Relaxed structures: WIr3O8

In WIr3O8, every Ir atom was replaced by Mo or Ru. Each began in the structure of WIr3O8, and the atoms and the lattice relaxed within its symmetry.

WRu3O8 (R-3), relaxed in PBEsol (VASP):
{"group": "R-3", "cell": {"a": 6.834, "c": 8.525}, "sites": [["O", "6c", 0, 0, 0.3491], ["O", "18f", 0.0347, 0.7717, 0.1171], ["Ru", "9e", 0, 0.5, 0], ["W", "3a", 0, 0, 0]]}
